Computed properties of Li2BiCl (P-6m2)

Li2BiCl was modelled from Li2PF (P-6m2; itself made from LiO by substitution) by replacing F by Cl, then replacing P by Bi.

PBEsol: plane-wave DFT (VASP), gave the structure
r2SCAN+D3(BJ)-ATM: meta-GGA DFT (our DFT code), relaxed for itself

Computing times, on virtual CPUs of a shared Intel Xeon (Granite Rapids) server
Method | k-points | One run
PBEsol (VASP) | 12×12×3 | not given
r2SCAN+D3(BJ)-ATM (our DFT code) | 12×12×3 | 46 s on 1 CPU
One run is the wall time to compute the 8-atom cell from scratch, at fixed geometry with those k-points, plus any analysis of its bands, orbitals and charges, which differs between methods.

A machine-learned potential finds that this structure, once disturbed, distorts and gains at least 132 meV per atom. The density of states is a broadened average over interpolated bands, and can be 20% or more from the value at the Fermi level itself.

Property | PBEsol | r2SCAN+D3(BJ)-ATM
Formation energy (eV/atom) | −0.906 | −1.040
Volume per atom (Å³) | 21.49 | 21.83
Density of states at E_F (states/eV per atom) | 0.19 | 0.16

It has no band gap in PBEsol, and the states at the Fermi level are mainly Bi p. The machine-learned potential PET-OMAD-S has no result, as it relaxes the crystal to another structure.

The crystal is hexagonal (P-6m2). Its primitive cell in fractional coordinates:
a, b, c = 3.953, 3.953, 12.703 Å; α, β, γ = 90°, 90°, 120°
Li 0.6667 0.3333 0.7327
Li 0.6667 0.3333 0.2673
Li 0 0 0
Li 0.3333 0.6667 0.5
Cl 0 0 0.3723
Cl 0 0 0.6277
Bi 0.3333 0.6667 0.8838
Bi 0.3333 0.6667 0.1162